Relaxed structures from a DFT study of InGaZnO4 (R3m) with Ca on 25% of the Zn sites (3.1×10²¹ cm⁻³); crystal with Ga and Zn in separate layers, periodic array of neutral dopants, at the undoped r2SCAN lattice

They can include metastable forms, forms that only their symmetry keeps from distorting, and reference structures, such as a clean host or a free molecule. Many lattices were held, and may come from another functional.

A doped cell (CaGa4In4Zn3O16), relaxed in r2SCAN on the undoped crystal's lattice:
{"group": "R3m", "cell": {"a": 6.621, "c": 25.765}, "sites": [["Ca", "3a", 0, 0, 0.0003], ["Ga", "3a", 0, 0, 0.5686], ["Ga", "9b", 0.168, 0.336, 0.9012], ["In", "3a", 0, 0, 0.7829], ["In", "9b", 0.1674, 0.3349, 0.1209], ["O", "3a", 0, 0, 0.0841], ["O", "3a", 0, 0, 0.4923], ["O", "3a", 0, 0, 0.6454], ["O", "3a", 0, 0, 0.9064], ["O", "9b", 0.0017, 0.5008, 0.0769], ["O", "9b", 0.0093, 0.5046, 0.4932], ["O", "9b", 0.1687, 0.3374, 0.2325], ["O", "9b", 0.1809, 0.3618, 0.9758], ["Zn", "9b", 0.0016, 0.5008, 0.001]]}
